Crystal record: Ga4Se3S2 (C2/m)

Ga4Se3S2 was modelled from In4Se3S2 (C2/m) by replacing In by Ga.

The geometry is from r2SCAN (VASP, 450 eV cutoff) under symmetry constraints. Values from PBEsol (GPAW) and the machine-learned potential PET-OMat-S follow a separate relaxation.

Computing times, on virtual CPUs of a shared Intel Xeon server
Method | k-points | One run
r2SCAN (VASP) | 8×8×8 | not given
r2SCAN (GPAW) | 8×8×8 | 13 min on 8 CPUs
PBEsol (GPAW) | 8×8×8 | 5 min on 6 CPUs
LAK (VASP) | 8×8×8 | not given
TM (VASP) | 8×8×8 | not given
HSE06 (VASP) | 8×8×8 | not given
PET-OMat-S | n/a | under 1 s on 1 CPU
One run is the wall time to compute the 9-atom cell from scratch, at fixed geometry with those k-points, plus any analysis of its bands, orbitals and charges, which differs between methods. HSE06 (VASP) takes its exact exchange from every second k-point along each axis.

The formation energy's elemental references include the S8 molecule. The density of states is a broadened average over interpolated bands, and can be 20% or more from the value at the Fermi level itself.

The crystal is monoclinic (C2/m). Its primitive cell in extended XYZ format, in Å:
9
Lattice="0 -3.6897 0 -6.2583 1.8449 -0.062 -1.5369 1.8449 -7.922" pbc="T T T"
S -5.799 0 -3.187
S -1.996 0 -4.798
Se 0 0 0
Se -2.879 -1.845 -1.664
Se -4.916 1.845 -6.32
Ga -6.827 0 -5.413
Ga -0.968 0 -2.571
Ga -3.353 0 -7.208
Ga -4.442 0 -0.776

At 0 K, PET-OMat-S finds no imaginary vibration in a supercell of 36 atoms.

Formation energy (eV/atom): r2SCAN gives −0.517, PBEsol gives −0.507, PET-OMat-S gives −0.428
Volume per atom (Å³): r2SCAN gives 20.29, PBEsol gives 19.87, PET-OMat-S gives 21.38
Bulk modulus (GPa): PET-OMat-S gives 27
Density of states at E_F (states/eV per atom): r2SCAN gives 0.19, PBEsol gives 0.20

It has no band gap in r2SCAN, and the states at the Fermi level are mainly Ga s and Se p. It has none in HSE06 either.